Orthorhombic ScAgGaSn from first principles

The starting structure is a calculated one from the Alexandria database (agm005214368).

Structure relaxed by r2SCAN in our DFT code. Relaxed separately: the hybrid HSE06 (our DFT code).

Computing times, on virtual CPUs of a shared AMD EPYC server
Method | k-points | One run
r2SCAN (our DFT code) | 9×9×9 | 51 s on 1 CPU
LAK (VASP) | 9×9×9 | not given
HSE06 (our DFT code) | 7×7×7 | 55 s on 2 CPUs
One run is the wall time to compute the 4-atom cell from scratch, at fixed geometry with those k-points, plus any analysis of its bands, orbitals and charges, which differs between methods.

The plasma energy is the unscreened one, from the bands' slopes on the Fermi surface, which was sampled on a fine grid of its own, and not on the k-mesh. It is not the plasmon's energy, which is shifted by transitions between bands. Among metals that have been measured, Drude fits to optical data mostly come within 10% of such values for simple and noble metals. They are up to about 40% lower for transition metals and their compounds, and lower still for strongly correlated ones. The mean over directions is a root mean square. The resistivity is only the part that phonons cause in a perfect, ordered crystal, by the Boltzmann equation with harmonic phonons and no thermal expansion. In tests, half of 74 compounds measured 1.1 to 2 times r2SCAN's value, or 1.2 to 2.1 times PBEsol's, in part from their defects. A quarter measured more, carbides often several times as much, and a few about a third less than was computed. The mean over directions is the inverse of the mean conductivity, and is near a polycrystal's value. HSE06 tends to make a metal's bands too wide and its moments too large, so a GGA is often nearer to measurement.

data_ScAgGaSn
_symmetry_space_group_name_H-M 'Pmmm'
_symmetry_Int_Tables_number 47
_cell_length_a 4.155
_cell_length_b 4.316
_cell_length_c 4.341
_cell_angle_alpha 90
_cell_angle_beta 90
_cell_angle_gamma 90
loop_
_atom_site_label
_atom_site_fract_x
_atom_site_fract_y
_atom_site_fract_z
Sc1 0 0 0
Ga1 0.5 0 0.5
Ag1 0 0.5 0.5
Sn1 0.5 0.5 0

Method | Formation energy (eV/atom) | Volume per atom (Å³) | Resistivity from phonons at 300 K (mean over directions), in μΩ cm | Drude plasma energy (mean over directions), in eV
r2SCAN | −0.384 | 19.46 | 14.9 | 5.68
HSE06 | −0.401 | 19.62 | n/a | n/a

It has no band gap in r2SCAN. It has none in HSE06 either. VdW-DF2 in the program VASP disagrees on the volume per atom, giving 22.05 Å³. LAK in the program VASP disagrees on the formation energy, giving −0.262 eV/atom.

At 0 K, r2SCAN finds no imaginary vibration in a supercell of 108 atoms.